Crystal record: V4GaSiN2 (P-6m2)

The starting structure is a calculated one from the Open Quantum Materials Database.

Our DFT code relaxed the cell in r2SCAN, with our DFT code's soft PAW datasets, plane waves to 500 eV, Gaussian smearing of 0.1 eV. A copy was also relaxed with PBEsol (our DFT code).

Computing times, on virtual CPUs of a shared AMD EPYC server
Method | k-points | One run
r2SCAN (our DFT code) | 15×15×3 | 45 s on 1 CPU
PBEsol (our DFT code) | 15×15×3 | 29 s on 1 CPU
TM (VASP) | 15×15×3 | not given
MS2 (GPAW) | 15×15×3 | not given
HSE06 (our DFT code) | 12×12×3 | 52 s on 4 CPUs
HSE12 (our DFT code) | 12×12×3 | 62 s on 4 CPUs
One run is the wall time to compute the 8-atom cell from scratch, at fixed geometry with those k-points, plus any analysis of its bands, orbitals and charges, which differs between methods.

The resistivity is only the part that phonons cause in a perfect, ordered crystal, by the Boltzmann equation with harmonic phonons and no thermal expansion. In tests, half of 74 compounds measured 1.1 to 2 times r2SCAN's value, or 1.2 to 2.1 times PBEsol's, in part from their defects. A quarter measured more, carbides often several times as much, and a few about a third less than was computed. With a mean free path under about 3 nm a real metal's resistivity begins to saturate. That is left out, and may be why PBEsol puts titanium's and vanadium's about 25% high. Vanadium's is 60% high in r2SCAN, which makes its coupling too strong. The mean over directions is the inverse of the mean conductivity, and is near a polycrystal's value.

The crystal is hexagonal (P-6m2). Its primitive cell in extended XYZ format, in Å:
8
Lattice="2.9029 0 0 -1.4514 2.514 0 0 0 12.3561" pbc="T T T"
N 1.451 0.838 3.166
N 1.451 0.838 9.19
Si 0 1.676 6.178
V 0 0 4.273
V 0 0 8.083
V 0 1.676 2.101
V 0 1.676 10.255
Ga 0 0 0

Formation energy (eV/atom): r2SCAN gives −0.849, PBEsol gives −0.913
Volume per atom (Å³): r2SCAN gives 11.27, PBEsol gives 11.12
Resistivity from phonons at 300 K (mean over directions), in μΩ cm: PBEsol gives 44.6
Bulk modulus (GPa): PBEsol gives 203

It has no band gap in r2SCAN, and the states at the Fermi level are mainly V d. It has none in HSE06 or HSE12 either.

At 0 K, r2SCAN finds no imaginary vibration in a supercell of 400 atoms.